Trigonal Ti2TaRu6Al3 from first principles

The starting structure is that of TiRu2Al (Fm-3m), with 1/3 of the Ti replaced by Ta in one ordered arrangement.

The geometry is from r2SCAN (our DFT code, 500 eV cutoff) under symmetry constraints. Single-point runs followed with the hybrid HSE06 (our DFT code). Values from PBEsol (our DFT code) and the machine-learned potential PET-OMat-S follow a separate relaxation.

Computing times, on virtual CPUs of a shared Intel Xeon server
Method | k-points | One run
r2SCAN (our DFT code) | 8×8×3 | 52 s on 1 CPU
r2SCAN (VASP) | 8×8×3 | not given
PBEsol (our DFT code) | 8×8×3 | 29 s on 1 CPU
r2SCAN+SOC (our DFT code) | 8×8×3 | 58 s on 2 CPUs
HSE06 (our DFT code) | 8×8×3 | 52 s on 6 CPUs
PET-OMat-S | n/a | under 1 s on 1 CPU
One run is the wall time to compute the 12-atom cell from scratch, at fixed geometry with those k-points, plus any analysis of its bands, orbitals and charges, which differs between methods.

HSE06 tends to make a metal's bands too wide and its moments too large, so a GGA is often nearer to measurement. The density of states is a broadened average over interpolated bands, and can be 20% or more from the value at the Fermi level itself.

The crystal is trigonal, P-3m1 (No. 164), with a = 4.304 Å, c = 10.538 Å. Its sites are Al 1a (0, 0, 0), 2d (2/3, 1/3, 0.3297); Ti 2d (1/3, 2/3, 0.1636); Ru 2c (0, 0, 0.2487), 2d (2/3, 1/3, 0.0830), 2d (1/3, 2/3, 0.4160); Ta 1b (0, 0, 1/2).

Formation energy (eV/atom): r2SCAN gives −0.837, PBEsol gives −0.735, PET-OMat-S gives −0.745
Volume per atom (Å³): r2SCAN gives 14.09, PBEsol gives 13.91, PET-OMat-S gives 14.35
Bulk modulus (GPa): PBEsol gives 238, PET-OMat-S gives 212
Density of states within 0.4 eV of E_F (states/eV per atom): r2SCAN gives 0.68, HSE06 gives 0.55, PBEsol gives 0.71
Shear modulus (GPa): PBEsol gives 105, PET-OMat-S gives 95
Debye temperature from elasticity (K): PBEsol gives 458, PET-OMat-S gives 438
Highest phonon at Γ (cm⁻¹): PBEsol gives 327, PET-OMat-S gives 311

It has no band gap in r2SCAN, and the states at the Fermi level are mainly Ru d. It has none in HSE06 either.

At 0 K, PBEsol finds no imaginary vibration at the zone centre.